Triclinic RbAgIn2Br8 from first principles

RbAgIn2Br8 was built from RbAuBr4 (P21/c) by replacing Au by In, then replacing 50% of the Rb by Ag in an ordered pattern.

Method
VASP relaxed the cell in r2SCAN, with PBE PAW potentials (Br, Rb_sv, Ag, In_d), a 450 eV cutoff, Gaussian smearing of 0.02 eV. That geometry also served for the hybrid HSE06@PBE (GPAW). A copy was also relaxed with PBEsol (VASP).

Computing times, on virtual CPUs of a shared server
Method | k-points | One run
r2SCAN (VASP) | 3×3×3 | not given
r2SCAN (GPAW) | 3×3×3 | 5.1 min on 8 CPUs
PBEsol (VASP) | 3×3×3 | not given
r2SCAN+D3(BJ) (GPAW) | 3×3×3 | 6.2 min on 4 CPUs
HSE06@PBE (GPAW) | 2×2×2 | 2.1 min on 4 CPUs
One run is the wall time to compute the 12-atom cell from scratch, at fixed geometry with those k-points, plus any analysis of its bands, orbitals and charges, which differs between methods.

The formation energy's elemental references include the Br2 molecule.

Structure
Triclinic, P-1 (No. 2), with a = 6.895 Å, b = 7.407 Å, c = 7.634 Å, α = 101.4°, β = 96.4°, γ = 90.4°
Br 2i (0.176, 0.096, 0.329), 2i (0.415, 0.624, 0.323), 2i (0.691, 0.209, 0.132), 2i (0.154, 0.296, 0.894)
Ag 1f (1/2, 0, 1/2)
Rb 1g (0, 1/2, 1/2)
In 1a (0, 0, 0), 1e (1/2, 1/2, 0)

Rb has 8 Br at 3.31 to 3.68 Å; In has 6 Br at 2.59 to 2.83 Å; Ag has 4 Br at 2.64 to 2.87 Å.

Stability
At 0 K, the machine-learned potential PET-OMat-S+D3(BJ) finds a vibration that is very soft or unstable.

Properties
Property | Method and value
Band gap (eV) | r2SCAN gives 1.28, HSE06@PBE gives 1.96, PBEsol gives 0.75
Formation energy (eV/atom) | r2SCAN gives −1.171, PBEsol gives −0.997
Volume per atom (Å³) | r2SCAN gives 31.63, PBEsol gives 30.79
Harmonic-mean electron mass (m_e) | r2SCAN gives 0.405, PBEsol gives 0.356

In r2SCAN the gap is direct; the valence edge is mainly Br p and Ag d; the conduction edge is mainly In s and Br p.